Relaxed structures: MoRh3Zn2

Films of MoRh3Zn2 with (101) faces were cut to different thicknesses. Each has the bulk's composition, and bare surfaces. Indices refer to the conventional cell of the ordered crystal (P4/mmm). On the tetragonal axes of the simpler crystal in which Zn and Mo aren't told apart, (101) is of the type {301}. The in-plane lattice was held at the bulk's, and all atoms relaxed.

MoRh3Zn2 (P4/mmm), relaxed in r2SCAN+SOC:
{"group": "P4/mmm", "cell": {"a": 2.847, "c": 10.154}, "sites": [["Mo", "1a", 0, 0, 0], ["Rh", "1d", 0.5, 0.5, 0.5], ["Rh", "2h", 0.5, 0.5, 0.1766], ["Zn", "2g", 0, 0, 0.3419]]}

The (101) surface of MoRh3Zn2 (P4/mmm), 5.4 Å film, relaxed in r2SCAN:
12
Lattice="10.5469 0 0 0 2.8464 0 0 0 17.5774" pbc="T T F"
Rh 1.012 1.423 6.395
Zn 6.555 0 6.454
Mo 9.819 0 7.604
Rh 4.914 1.423 7.724
Zn 2.653 0 7.8
Rh 7.645 1.423 8.308
Rh 0.644 1.423 9.269
Zn 5.636 0 9.777
Rh 3.375 1.423 9.853
Mo 9.017 0 9.974
Zn 1.734 0 11.123
Rh 7.276 1.423 11.182

The (101) surface of MoRh3Zn2 (P4/mmm), 5.4 Å film, relaxed in PBEsol:
12
Lattice="10.5703 0 0 0 2.8237 0 0 0 17.5774" pbc="T T F"
Rh 0.991 1.412 6.396
Zn 6.616 0 6.503
Mo 9.801 0 7.588
Zn 2.674 0 7.757
Rh 4.943 1.412 7.756
Rh 7.655 1.412 8.376
Rh 0.652 1.412 9.201
Zn 5.634 0 9.82
Rh 3.364 1.412 9.821
Mo 9.077 0 9.989
Zn 1.692 0 11.074
Rh 7.317 1.412 11.181

The (101) surface of MoRh3Zn2 (P4/mmm), 5.4 Å film, relaxed in r2SCAN+SOC:
12
Lattice="10.546 0 0 0 2.8468 0 0 0 17.5774" pbc="T T F"
Rh 1.013 1.423 6.395
Zn 6.556 0 6.455
Mo 9.816 0 7.603
Rh 4.912 1.423 7.723
Zn 2.652 0 7.8
Rh 7.643 1.423 8.309
Rh 0.645 1.423 9.268
Zn 5.636 0 9.777
Rh 3.376 1.423 9.855
Mo 9.018 0 9.974
Zn 1.732 0 11.122
Rh 7.275 1.423 11.183

The (101) surface of MoRh3Zn2 (P4/mmm), 8.2 Å film, relaxed in r2SCAN:
18
Lattice="10.5469 0 0 0 2.8464 0 0 0 20.2985" pbc="T T F"
Zn 6.53 0 6.441
Rh 1.2 1.423 6.632
Rh 4.61 1.423 7.301
Mo 9.919 0 7.676
Zn 2.686 0 8.234
Rh 7.748 1.423 8.19
Zn 5.653 0 9.101
Rh 0.696 1.423 9.359
Mo 9.042 0 10.149
Rh 3.768 1.423 10.149
Rh 6.84 1.423 10.939
Zn 1.883 0 11.197
Zn 4.85 0 12.065
Rh 10.335 1.423 12.108
Mo 8.165 0 12.623
Rh 2.927 1.423 12.997
Rh 6.337 1.423 13.666
Zn 1.007 0 13.858

The (101) surface of MoRh3Zn2 (P4/mmm), 8.2 Å film, relaxed in PBEsol:
18
Lattice="10.5703 0 0 0 2.8237 0 0 0 20.2985" pbc="T T F"
Zn 6.516 0 6.477
Rh 1.196 1.412 6.654
Rh 4.589 1.412 7.338
Mo 9.925 0 7.675
Rh 7.767 1.412 8.212
Zn 2.667 0 8.253
Zn 5.675 0 9.119
Rh 0.677 1.412 9.359
Mo 9.062 0 10.149
Rh 3.777 1.412 10.149
Rh 6.876 1.412 10.939
Zn 1.878 0 11.18
Zn 4.887 0 12.046
Rh 10.356 1.412 12.086
Mo 8.198 0 12.624
Rh 2.964 1.412 12.961
Rh 6.357 1.412 13.644
Zn 1.037 0 13.822

The (101) surface of MoRh3Zn2 (P4/mmm), 8.2 Å film, relaxed in r2SCAN+SOC:
18
Lattice="10.546 0 0 0 2.8468 0 0 0 20.2985" pbc="T T F"
Zn 6.529 0 6.44
Rh 1.202 1.423 6.631
Rh 4.608 1.423 7.299
Mo 9.918 0 7.675
Zn 2.685 0 8.235
Rh 7.747 1.423 8.19
Zn 5.653 0 9.1
Rh 0.697 1.423 9.36
Mo 9.041 0 10.149
Rh 3.768 1.423 10.149
Rh 6.839 1.423 10.939
Zn 1.883 0 11.198
Zn 4.85 0 12.064
Rh 10.334 1.423 12.109
Mo 8.163 0 12.623
Rh 2.928 1.423 12.999
Rh 6.334 1.423 13.667
Zn 1.006 0 13.859

The (101) surface of MoRh3Zn2 (P4/mmm), 10.9 Å film, relaxed in r2SCAN:
24
Lattice="10.5469 0 0 0 2.8464 0 0 0 23.0196" pbc="T T F"
Zn 6.606 0 6.427
Rh 1.118 1.423 6.594
Rh 4.708 1.423 7.307
Mo 9.872 0 7.718
Zn 2.679 0 8.073
Rh 7.716 1.423 8.24
Zn 5.672 0 9.169
Rh 0.717 1.423 9.344
Rh 3.672 1.423 10
Mo 9.038 0 10.169
Rh 6.9 1.423 11.003
Zn 1.939 0 11.216
Zn 4.845 0 11.804
Rh 10.43 1.423 12.017
Mo 8.293 0 12.85
Rh 3.112 1.423 13.02
Rh 6.066 1.423 13.675
Zn 1.111 0 13.85
Rh 9.614 1.423 14.78
Zn 4.105 0 14.947
Mo 7.459 0 15.302
Rh 2.076 1.423 15.713
Rh 5.666 1.423 16.426
Zn 0.177 0 16.592

The (101) surface of MoRh3Zn2 (P4/mmm), 10.9 Å film, relaxed in PBEsol:
24
Lattice="10.5703 0 0 0 2.8237 0 0 0 23.0196" pbc="T T F"
Zn 6.607 0 6.469
Rh 1.097 1.412 6.613
Rh 4.699 1.412 7.345
Mo 9.884 0 7.727
Zn 2.662 0 8.081
Rh 7.738 1.412 8.276
Zn 5.685 0 9.195
Rh 0.7 1.412 9.354
Rh 3.666 1.412 10.002
Mo 9.048 0 10.191
Rh 6.922 1.412 11.013
Zn 1.937 0 11.219
Zn 4.862 0 11.801
Rh 10.447 1.412 12.006
Mo 8.321 0 12.828
Rh 3.132 1.412 13.018
Rh 6.098 1.412 13.666
Zn 1.113 0 13.825
Rh 9.631 1.412 14.744
Zn 4.136 0 14.938
Mo 7.485 0 15.292
Rh 2.1 1.412 15.675
Rh 5.702 1.412 16.407
Zn 0.191 0 16.55

The (101) surface of MoRh3Zn2 (P4/mmm), 10.9 Å film, relaxed in r2SCAN+SOC:
24
Lattice="10.546 0 0 0 2.8468 0 0 0 23.0196" pbc="T T F"
Zn 6.61 0 6.426
Rh 1.118 1.423 6.594
Rh 4.711 1.423 7.305
Mo 9.871 0 7.717
Zn 2.681 0 8.071
Rh 7.715 1.423 8.241
Zn 5.672 0 9.17
Rh 0.719 1.423 9.343
Rh 3.671 1.423 9.999
Mo 9.037 0 10.17
Rh 6.899 1.423 11.003
Zn 1.938 0 11.216
Zn 4.845 0 11.804
Rh 10.43 1.423 12.016
Mo 8.292 0 12.85
Rh 3.112 1.423 13.021
Rh 6.064 1.423 13.676
Zn 1.111 0 13.849
Rh 9.614 1.423 14.779
Zn 4.102 0 14.949
Mo 7.458 0 15.302
Rh 2.072 1.423 15.714
Rh 5.665 1.423 16.426
Zn 0.173 0 16.594
